MnReRh4Al6 (I4/mmm)

MnReRh4Al6 was modelled from MnRh2Al3 (P4/mmm) by replacing 50% of the Mn by Re in an ordered pattern.

How was it computed?
We optimised the atoms and lattice with plane-wave r2SCAN in our DFT code, keeping the symmetry. For comparison we relaxed it with the hybrid HSE06 (our DFT code) and PBEsol (our DFT code).

Computing times, on virtual CPUs of a shared AMD EPYC server
Method | k-points | One run
r2SCAN (our DFT code) | 7×7×7 | 92 s on 1 CPU
PBEsol (our DFT code) | 7×7×7 | 58 s on 1 CPU
rMS-RPBEl (VASP) | 7×7×7 | not given
revTPSS (VASP) | 7×7×7 | not given
HSE06 (our DFT code) | 7×7×7 | 37 s on 16 CPUs
PBEsol+DMFT (w2dynamics) | 8×8×8 | not given
One run is the wall time to compute the 12-atom cell from scratch, at fixed geometry with those k-points, plus any analysis of its bands, orbitals and charges, which differs between methods. DMFT's k-points and times are for primitive cells, which can have fewer atoms, and one run covers its bands and all the iterations of its loop.

r2SCAN tends to overstate a metal's moments. The formation energy's elemental references include antiferromagnetic fcc Mn. HSE06 tends to make a metal's bands too wide and its moments too large, so a GGA is often nearer to measurement. Bulk MnReRh4Al6 was computed with parallel spins. At its relaxed geometry under PBEsol, the lower of two antiparallel starts ends within 15 meV per magnetic atom, so the true order is left open. That test may not hold for r2SCAN, which finds much larger moments.

What does the calculation predict?
Property | r2SCAN | HSE06 | PBEsol
Formation energy (eV/atom) | −0.868 | −0.970 | −0.772
Spin moment per atom (μB) | 0.28 | 0.30 | 0.24
Volume per atom (Å³) | 13.44 | 13.44 | 13.25
Bulk modulus (GPa) | n/a | n/a | 200

It has no band gap in r2SCAN. It has none in HSE06 either. Dynamical mean-field theory (PBEsol+DMFT in w2dynamics; U = 6 eV and J = 0.76 eV on Mn d; U = 4.5 eV and J = 0.67 eV on Rh d) describes the paramagnet at 600 K. Such results depend on U and J. The paramagnet is a bad metal, in which d electrons of Mn scatter too strongly to form quasiparticles, so it has no mass enhancement. It has unscreened d moments of up to 3.0 μB.

What is known of its stability?
At 0 K, r2SCAN finds no imaginary vibration at the zone centre. Its r2SCAN energy of mixing from MnRh2Al3 and ReRh2Al3 in the P4/mmm structure is −41 meV/atom.

Where are the atoms?
data_MnReRh4Al6
_symmetry_space_group_name_H-M 'I4/mmm'
_symmetry_Int_Tables_number 139
_cell_length_a 4.199
_cell_length_b 4.199
_cell_length_c 18.295
_cell_angle_alpha 90
_cell_angle_beta 90
_cell_angle_gamma 90
loop_
_atom_site_label
_atom_site_fract_x
_atom_site_fract_y
_atom_site_fract_z
Al1 0 0.5 0.25
Al2 0 0.5 0.0862
Re1 0 0 0
Mn1 0 0 0.5
Rh1 0 0 0.168
Rh2 0 0 0.3311